Computed properties of HfZrS3O (Imma)

HfZrS3O was modelled from HfZrO4 (Cmmm; itself made from ZrO2 by substitution) by replacing 75% of the O by S in an ordered pattern, then rearranging the S and O atoms into a pattern of space group Imm2.

Method
The geometry is from PBE (VASP, 520 eV cutoff) under symmetry constraints. Single-point runs followed with r2SCAN (VASP) and LDA (GPAW). Values from the machine-learned potential MACE-MPA-0 follow a separate relaxation.

Computing times, on virtual CPUs of a shared server
Method | k-points | One run
PBE (VASP) | 6×6×6 | not given
LDA (GPAW) | 6×6×6 | 6.2 min on 8 CPUs
r2SCAN (VASP) | 6×6×6 | not given
MACE-MPA-0 | n/a | under 1 s on 1 CPU
One run is the wall time to compute the 12-atom cell from scratch, at fixed geometry with those k-points, plus any analysis of its bands, orbitals and charges, which differs between methods.

The formation energy's elemental references include the S8 molecule.

Structure
The crystal is orthorhombic (Imma). Its primitive cell in fractional coordinates:
a, b, c = 6.83, 6.83, 6.83 Å; α, β, γ = 108.6°, 101.06°, 119.28°
S 0.798 0.5 0.298
S 0.298 0 0.298
S 0.25 0.0308 0.7808
S 0.75 0.9691 0.2191
S 0.202 0.5 0.702
S 0.702 0 0.702
O 0.75 0.5865 0.8365
O 0.25 0.4135 0.1635
Zr 0.25 0.677 0.427
Zr 0.75 0.323 0.573
Hf 0 0 0
Hf 0.5 0.5 0

Hf has 2 O at 2.16 and 4 S at 2.46 to 2.59 Å; Zr has 1 O at 2.10 and 5 S at 2.53 to 2.82 Å.

Stability
At 0 K, MACE-MPA-0 finds it unstable, with imaginary vibration at the zone centre (down to 90i cm⁻¹). In PBE another ordering, of space group Pm, lies 36 meV/atom lower.

Properties
Property | PBE | MACE-MPA-0 | r2SCAN | LDA
Band gap (eV) | 0.17 | n/a | 0.41 | 0.08
Formation energy (eV/atom) | −1.874 | −1.860 | n/a | n/a
Volume per atom (Å³) | 19.91 | 19.74 | n/a | n/a

The PBE gap is so narrow that the bands may be crossed or inverted.